Crystal record: K2CrO4 (Cmcm)

This crystal was built from Na2CrO4 (Cmcm) by replacing Na by Ag, then replacing Ag by K.

Method
PBEsol: plane-wave DFT, gave the structure
HSEsol: hybrid DFT, at the PBEsol geometry
MACE-MPA-0: machine-learned potential, relaxed for itself

Computing times, on virtual CPUs of a shared Intel Xeon (Granite Rapids) server
Method | k-points | One run
PBEsol | 5×5×4 | 74 s on 1 CPU
r2SCAN | 5×5×4 | 56 s on 1 CPU
HSEsol | 3×3×2 | 3.3 min on 2 CPUs
MACE-MPA-0 | n/a | under 1 s on 1 CPU
One run is the wall time to compute the 14-atom cell from scratch, at fixed geometry with those k-points, plus any analysis of its bands, orbitals and charges, which differs between methods.

The properties listed below are for a state with no moment on Cr.

Properties
Band gap (eV): PBEsol gives 3.10, HSEsol gives 4.54
Formation energy (eV/atom): PBEsol gives −2.044
Volume per atom (Å³): PBEsol gives 17.65, MACE-MPA-0 gives 18.96
Bulk modulus (GPa): PBEsol gives 30, MACE-MPA-0 gives 25
Shear modulus (GPa): PBEsol gives 13, MACE-MPA-0 gives 10
Debye temperature from elasticity (K): PBEsol gives 285, MACE-MPA-0 gives 254

In PBEsol the gap is nearly direct; the valence edge is mainly O p; the conduction edge is mainly Cr d and O p.

Stability
At 0 K, PBEsol finds a vibration that is very soft or unstable.

Structure
The crystal is orthorhombic (Cmcm). Its primitive cell in extended XYZ format, in Å:
14
Lattice="3.0732 -5.0467 0 3.0732 5.0467 0 0 0 7.9675" pbc="T T T"
O 3.073 2.602 4.643
O 3.073 -2.602 0.659
O 3.073 -2.602 3.325
O 3.073 2.602 7.309
O 1.344 0.532 1.992
O 4.802 -0.532 5.976
O 4.802 0.532 1.992
O 1.344 -0.532 5.976
K 3.073 3.156 1.992
K 3.073 -3.156 5.976
K 3.073 0 0
K 3.073 0 3.984
Cr 3.073 -3.553 1.992
Cr 3.073 3.553 5.976

Cr has 4 O at 1.64 to 1.65 Å.